Relaxed structures: Ti5Cu3

One point defect at a time was put into Ti5Cu3: Ti vacancy (site 3 of 3); Cu vacancy (site 1 of 2); Ti-on-Cu antisite (site 2 of 2). The perfect cell has 32 atoms. Its lattice was held, and the atoms relaxed.

A neutral Ti vacancy (site 3 of 3) in Ti5Cu3 (P4/mmm), 32-atom cell, relaxed in r2SCAN:
{"group": "I4mm", "cell": {"a": 5.793, "c": 28.506}, "sites": [["Cu", "2a", 0, 0, 0.1911], ["Cu", "2a", 0, 0, 0.3118], ["Cu", "2a", 0, 0, 0.6885], ["Cu", "2a", 0, 0, 0.8119], ["Cu", "4b", 0, 0.5, 0.1902], ["Cu", "4b", 0, 0.5, 0.312], ["Cu", "8c", 0.2268, 0.2268, 0.4954], ["Ti", "2a", 0, 0, 0.057], ["Ti", "2a", 0, 0, 0.5628], ["Ti", "2a", 0, 0, 0.9412], ["Ti", "4b", 0, 0.5, 0.0597], ["Ti", "4b", 0, 0.5, 0.4404], ["Ti", "8c", 0.2469, 0.2469, 0.1279], ["Ti", "8c", 0.2477, 0.2477, 0.8739], ["Ti", "8c", 0.2491, 0.2491, 0.7509]]}

A neutral Ti vacancy (site 3 of 3) in Ti5Cu3 (P4/mmm), 32-atom cell, relaxed in PBEsol:
{"group": "I4mm", "cell": {"a": 5.745, "c": 28.303}, "sites": [["Cu", "2a", 0, 0, 0.1909], ["Cu", "2a", 0, 0, 0.3126], ["Cu", "2a", 0, 0, 0.6882], ["Cu", "2a", 0, 0, 0.8129], ["Cu", "4b", 0, 0.5, 0.1898], ["Cu", "4b", 0, 0.5, 0.3124], ["Cu", "8c", 0.2262, 0.2262, 0.4951], ["Ti", "2a", 0, 0, 0.0565], ["Ti", "2a", 0, 0, 0.5629], ["Ti", "2a", 0, 0, 0.9414], ["Ti", "4b", 0, 0.5, 0.0595], ["Ti", "4b", 0, 0.5, 0.4401], ["Ti", "8c", 0.2466, 0.2466, 0.1275], ["Ti", "8c", 0.2485, 0.2485, 0.8744], ["Ti", "8c", 0.2488, 0.2488, 0.751]]}

A neutral Cu vacancy (site 1 of 2) in Ti5Cu3 (P4/mmm), 32-atom cell, relaxed in r2SCAN:
{"group": "I4/mmm", "cell": {"a": 5.793, "c": 28.506}, "sites": [["Cu", "2b", 0, 0, 0.5], ["Cu", "4c", 0, 0.5, 0], ["Cu", "16m", 0.244, 0.244, 0.3106], ["Ti", "4d", 0, 0.5, 0.25], ["Ti", "4e", 0, 0, 0.1283], ["Ti", "4e", 0, 0, 0.2482], ["Ti", "4e", 0, 0, 0.3744], ["Ti", "8g", 0, 0.5, 0.1273], ["Ti", "16m", 0.2462, 0.2462, 0.0599]]}

A neutral Cu vacancy (site 1 of 2) in Ti5Cu3 (P4/mmm), 32-atom cell, relaxed in PBEsol:
{"group": "I4/mmm", "cell": {"a": 5.745, "c": 28.303}, "sites": [["Cu", "2b", 0, 0, 0.5], ["Cu", "4c", 0, 0.5, 0], ["Cu", "16m", 0.2429, 0.2429, 0.3111], ["Ti", "4d", 0, 0.5, 0.25], ["Ti", "4e", 0, 0, 0.1282], ["Ti", "4e", 0, 0, 0.2479], ["Ti", "4e", 0, 0, 0.3751], ["Ti", "8g", 0, 0.5, 0.1269], ["Ti", "16m", 0.245, 0.245, 0.0596]]}

A neutral Ti-on-Cu antisite (site 2 of 2) in Ti5Cu3 (P4/mmm), 32-atom cell, relaxed in r2SCAN:
{"group": "I4mm", "cell": {"a": 5.793, "c": 28.506}, "sites": [["Cu", "2a", 0, 0, 0.1927], ["Cu", "2a", 0, 0, 0.6853], ["Cu", "2a", 0, 0, 0.811], ["Cu", "4b", 0, 0.5, 0.1885], ["Cu", "4b", 0, 0.5, 0.3105], ["Cu", "8c", 0.2461, 0.2461, 0.5006], ["Ti", "2a", 0, 0, 0.0601], ["Ti", "2a", 0, 0, 0.3058], ["Ti", "2a", 0, 0, 0.4385], ["Ti", "2a", 0, 0, 0.5626], ["Ti", "2a", 0, 0, 0.9412], ["Ti", "4b", 0, 0.5, 0.0613], ["Ti", "4b", 0, 0.5, 0.4402], ["Ti", "8c", 0.2462, 0.2462, 0.7485], ["Ti", "8c", 0.2463, 0.2463, 0.1281], ["Ti", "8c", 0.2487, 0.2487, 0.8733]]}

A neutral Ti-on-Cu antisite (site 2 of 2) in Ti5Cu3 (P4/mmm), 32-atom cell, relaxed in PBEsol:
{"group": "I4mm", "cell": {"a": 5.745, "c": 28.303}, "sites": [["Cu", "2a", 0, 0, 0.1923], ["Cu", "2a", 0, 0, 0.6855], ["Cu", "2a", 0, 0, 0.8114], ["Cu", "4b", 0, 0.5, 0.1885], ["Cu", "4b", 0, 0.5, 0.3107], ["Cu", "8c", 0.2459, 0.2459, 0.5004], ["Ti", "2a", 0, 0, 0.0601], ["Ti", "2a", 0, 0, 0.3065], ["Ti", "2a", 0, 0, 0.4383], ["Ti", "2a", 0, 0, 0.5626], ["Ti", "2a", 0, 0, 0.941], ["Ti", "4b", 0, 0.5, 0.0613], ["Ti", "4b", 0, 0.5, 0.4399], ["Ti", "8c", 0.2461, 0.2461, 0.7488], ["Ti", "8c", 0.2464, 0.2464, 0.1279], ["Ti", "8c", 0.2488, 0.2488, 0.8733]]}
